Relaxed structures: TiPt

Films of TiPt with (110) faces were cut to different thicknesses. Each has the bulk's composition, and bare surfaces. Indices refer to the conventional cell of the ordered crystal (P4/mmm). On the cubic axes of the simpler crystal in which Ti and Pt aren't told apart, (110) is of the type {100}. The in-plane lattice was held at the bulk's, and all atoms relaxed.

The (110) surface of TiPt (P4/mmm), 5.9 Å film, relaxed in r2SCAN:
6
Lattice="3.8737 0 0 0 3.9694 0 0 0 16.938" pbc="T T F"
Ti 0 1.985 6.386
Pt 1.937 0 6.566
Ti 0 0 8.469
Pt 1.937 1.985 8.469
Pt 1.937 0 10.372
Ti 0 1.985 10.552

The (110) surface of TiPt (P4/mmm), 5.9 Å film, relaxed in PBEsol:
6
Lattice="3.859 0 0 0 3.9381 0 0 0 16.938" pbc="T T F"
Ti 0 1.969 6.443
Pt 1.929 0 6.576
Ti 0 0 8.469
Pt 1.929 1.969 8.469
Pt 1.929 0 10.362
Ti 0 1.969 10.495

The (110) surface of TiPt (P4/mmm), 9.8 Å film, relaxed in r2SCAN:
10
Lattice="3.8737 0 0 0 3.9694 0 0 0 20.8761" pbc="T T F"
Ti 0 1.985 6.273
Pt 1.937 0 6.547
Ti 0 0 8.404
Pt 1.937 1.985 8.46
Pt 1.937 0 10.438
Ti 0 1.985 10.438
Pt 1.937 1.985 12.416
Ti 0 0 12.472
Pt 1.937 0 14.329
Ti 0 1.985 14.603

The (110) surface of TiPt (P4/mmm), 9.8 Å film, relaxed in PBEsol:
10
Lattice="3.859 0 0 0 3.9381 0 0 0 20.8761" pbc="T T F"
Ti 0 1.969 6.364
Pt 1.929 0 6.579
Ti 0 0 8.436
Pt 1.929 1.969 8.471
Pt 1.929 0 10.438
Ti 0 1.969 10.438
Ti 0 0 12.44
Pt 1.929 1.969 12.405
Pt 1.929 0 14.297
Ti 0 1.969 14.512

The (110) surface of TiPt (P4/mmm), 13.8 Å film, relaxed in r2SCAN:
14
Lattice="3.8737 0 0 0 3.9694 0 0 0 24.8141" pbc="T T F"
Ti 0 1.985 6.303
Pt 1.937 0 6.539
Ti 0 0 8.404
Pt 1.937 1.985 8.438
Pt 1.937 0 10.423
Ti 0 1.985 10.403
Ti 0 0 12.407
Pt 1.937 1.985 12.407
Pt 1.937 0 14.391
Ti 0 1.985 14.411
Ti 0 0 16.41
Pt 1.937 1.985 16.376
Pt 1.937 0 18.275
Ti 0 1.985 18.511

The (110) surface of TiPt (P4/mmm), 13.8 Å film, relaxed in PBEsol:
14
Lattice="3.859 0 0 0 3.9381 0 0 0 24.8141" pbc="T T F"
Ti 0 1.969 6.386
Pt 1.929 0 6.586
Ti 0 0 8.447
Pt 1.929 1.969 8.468
Pt 1.929 0 10.438
Ti 0 1.969 10.423
Ti 0 0 12.407
Pt 1.929 1.969 12.407
Pt 1.929 0 14.376
Ti 0 1.969 14.391
Pt 1.929 1.969 16.346
Ti 0 0 16.367
Pt 1.929 0 18.228
Ti 0 1.969 18.428

The (110) surface of TiPt (P4/mmm), 17.7 Å film, relaxed in r2SCAN:
18
Lattice="3.8737 0 0 0 3.9694 0 0 0 28.7521" pbc="T T F"
Ti 0 1.985 6.267
Pt 1.937 0 6.521
Ti 0 0 8.38
Pt 1.937 1.985 8.424
Pt 1.937 0 10.404
Ti 0 1.985 10.395
Ti 0 0 12.389
Pt 1.937 1.985 12.387
Pt 1.937 0 14.376
Ti 0 1.985 14.376
Ti 0 0 16.364
Pt 1.937 1.985 16.366
Pt 1.937 0 18.348
Ti 0 1.985 18.357
Pt 1.937 1.985 20.328
Ti 0 0 20.372
Pt 1.937 0 22.231
Ti 0 1.985 22.486

The (110) surface of TiPt (P4/mmm), 17.7 Å film, relaxed in PBEsol:
18
Lattice="3.859 0 0 0 3.9381 0 0 0 28.7521" pbc="T T F"
Ti 0 1.969 6.37
Pt 1.929 0 6.582
Ti 0 0 8.439
Pt 1.929 1.969 8.471
Pt 1.929 0 10.437
Ti 0 1.969 10.428
Ti 0 0 12.408
Pt 1.929 1.969 12.402
Pt 1.929 0 14.376
Ti 0 1.969 14.376
Ti 0 0 16.344
Pt 1.929 1.969 16.35
Pt 1.929 0 18.315
Ti 0 1.969 18.324
Ti 0 0 20.314
Pt 1.929 1.969 20.281
Pt 1.929 0 22.17
Ti 0 1.969 22.382
